Relaxed structures: SrCa5Se6

In SrCa5Se6, a fraction x of the Ca atoms was replaced by Cd. Every composition used one cell of 12 atoms with 5 of these sites, and the atoms and the lattice relaxed.

SrCa5Se6 (C2/m), relaxed in MS-B86bl (VASP):
{"group": "C2/m", "cell": {"a": 7.439, "b": 12.886, "c": 7.438, "beta": 109.48}, "sites": [["Ca", "2d", 0, 0.5, 0.5], ["Ca", "4g", 0, 0.3327, 0], ["Ca", "4h", 0, 0.1663, 0.5], ["Se", "4i", 0.2445, 0.5, 0.2547], ["Se", "8j", 0.2451, 0.3298, 0.7463], ["Sr", "2a", 0, 0, 0]]}

SrCa4CdSe6 (C2/m), relaxed in PBEsol (our DFT code):
{"group": "C2/m", "cell": {"a": 7.19, "b": 12.563, "c": 7.187, "beta": 109.07}, "sites": [["Ca", "4g", 0, 0.3327, 0], ["Ca", "4h", 0, 0.1662, 0.5], ["Cd", "2d", 0, 0.5, 0.5], ["Se", "4i", 0.2377, 0.5, 0.2608], ["Se", "8j", 0.2429, 0.3312, 0.7442], ["Sr", "2a", 0, 0, 0]]}

SrCa2Cd3Se6 (C2), relaxed in PBEsol (our DFT code):
{"group": "C2", "cell": {"a": 7.049, "b": 12.462, "c": 7.087, "beta": 108.62}, "sites": [["Ca", "2a", 0, 0.6673, 0], ["Ca", "2b", 0, 0.8355, 0.5], ["Cd", "2a", 0, 0.3297, 0], ["Cd", "2b", 0, 0.1655, 0.5], ["Cd", "2b", 0, 0.4994, 0.5], ["Se", "4c", 0.2298, 0.3286, 0.7473], ["Se", "4c", 0.2363, 0.5011, 0.2633], ["Se", "4c", 0.2494, 0.1714, 0.2604], ["Sr", "2a", 0, 0.0004, 0]]}

SrCa2Cd3Se6 (C2), relaxed in MS-B86bl (VASP):
{"group": "C2", "cell": {"a": 7.178, "b": 12.748, "c": 7.224, "beta": 108.23}, "sites": [["Ca", "2a", 0, 0.6669, 0], ["Ca", "2b", 0, 0.8358, 0.5], ["Cd", "2a", 0, 0.3239, 0], ["Cd", "2b", 0, 0.1657, 0.5], ["Cd", "2b", 0, 0.4961, 0.5], ["Se", "4c", 0.2299, 0.3296, 0.75], ["Se", "4c", 0.237, 0.503, 0.2673], ["Se", "4c", 0.2478, 0.1726, 0.2597], ["Sr", "2a", 0, 0.0014, 0]]}

SrCaCd4Se6 (C2), relaxed in PBEsol (our DFT code):
{"group": "C2", "cell": {"a": 7.007, "b": 12.304, "c": 7.064, "beta": 108.74}, "sites": [["Ca", "2b", 0, 0.1641, 0.5], ["Cd", "2a", 0, 0.3309, 0], ["Cd", "2a", 0, 0.6711, 0], ["Cd", "2b", 0, 0.4984, 0.5], ["Cd", "2b", 0, 0.8362, 0.5], ["Se", "4c", 0.2308, 0.4949, 0.2597], ["Se", "4c", 0.2311, 0.6762, 0.7488], ["Se", "4c", 0.2429, 0.3283, 0.7473], ["Sr", "2a", 0, 0.0004, 0]]}

SrCd5Se6 (C2/m), unstable to distortion according to a learned potential, relaxed in r2SCAN (our DFT code):
{"group": "C2/m", "cell": {"a": 7.083, "b": 12.293, "c": 7.079, "beta": 109.23}, "sites": [["Cd", "2d", 0, 0.5, 0.5], ["Cd", "4g", 0, 0.3305, 0], ["Cd", "4h", 0, 0.165, 0.5], ["Se", "4i", 0.2425, 0.5, 0.2694], ["Se", "8j", 0.2323, 0.3243, 0.7458], ["Sr", "2a", 0, 0, 0]]}

SrCd5Se6 (C2/m), unstable to distortion according to a learned potential, relaxed in MS-B86bl (VASP):
{"group": "C2/m", "cell": {"a": 7.143, "b": 12.37, "c": 7.141, "beta": 109.19}, "sites": [["Cd", "2d", 0, 0.5, 0.5], ["Cd", "4g", 0, 0.3284, 0], ["Cd", "4h", 0, 0.164, 0.5], ["Se", "4i", 0.2481, 0.5, 0.2752], ["Se", "8j", 0.2245, 0.3244, 0.7474], ["Sr", "2a", 0, 0, 0]]}
